Crystal record: BaTiSe3 (Pm-3m)

BaTiSe3 was modelled from BaTiO3 (Pm-3m) by replacing O by Se.

Method
Structure relaxed by r2SCAN in our DFT code. Relaxed separately: the hybrid HSE06 (VASP), PBEsol (our DFT code) and the machine-learned potential MACE-MPA-0.

Computing times, on virtual CPUs of a shared AMD EPYC server
Method | k-points | One run
r2SCAN (our DFT code) | 8×8×8 | 20 s on 1 CPU
r2SCAN (GPAW) | 8×8×8 | not given
PBEsol (our DFT code) | 8×8×8 | 6.3 s on 1 CPU
TM (VASP) | 8×8×8 | not given
HSE06 (VASP) | 8×8×8 | not given
HISS (our DFT code) | 8×8×8 | 4.1 min on 16 CPUs
MACE-MPA-0 | n/a | under 1 s on 1 CPU
PBEsol+DMFT (w2dynamics) | 12×12×12 | not given
One run is the wall time to compute the 5-atom cell from scratch, at fixed geometry with those k-points, plus any analysis of its bands, orbitals and charges, which differs between methods. HSE06 (VASP) takes its exact exchange from every second k-point along each axis. DMFT's k-points and times are for primitive cells, which can have fewer atoms, and one run covers its bands and all the iterations of its loop.

A machine-learned potential finds that this structure, once disturbed, distorts and gains at least 44 meV per atom. HSE06 tends to make a metal's bands too wide and its moments too large, so a GGA is often nearer to measurement. The density of states is a broadened average over interpolated bands, and can be 20% or more from the value at the Fermi level itself.

Structure
Cubic, Pm-3m (No. 221), with a = 5.054 Å
Se 3c (0, 1/2, 1/2)
Ti 1b (1/2, 1/2, 1/2)
Ba 1a (0, 0, 0)

Stability
At 0 K, PBEsol finds no imaginary vibration at the zone centre, though MACE-MPA-0 finds it unstable, with imaginary vibration at the zone centre (down to 120i cm⁻¹).

Properties
Property | r2SCAN | HSE06 | PBEsol | MACE-MPA-0
Formation energy (eV/atom) | −1.670 | −1.589 | −1.464 | −1.420
Volume per atom (Å³) | 25.82 | 25.43 | 24.82 | 25.91
Bulk modulus (GPa) | 66 | n/a | 67 | 51
Density of states at E_F (states/eV per atom) | 0.30 | 0.14 | 0.36 | n/a
Shear modulus (GPa) | 30 | n/a | 29 | 21
Debye temperature from elasticity (K) | 264 | n/a | 259 | 223
Highest phonon at Γ (cm⁻¹) | n/a | n/a | 225 | 130

It has no band gap in r2SCAN, and the states at the Fermi level are mainly Se p and Ti d. It has none in HSE06 either. Dynamical mean-field theory (PBEsol+DMFT in w2dynamics; U = 3.7 eV and J = 0.57 eV on Ti d; a static U of 3 eV on Se p) describes the paramagnet at 600 K. Such results depend on U and J, and some true Mott insulators stay metals. The paramagnet is a Fermi liquid. It has a mass enhancement of 1.1 and no large unscreened d moment.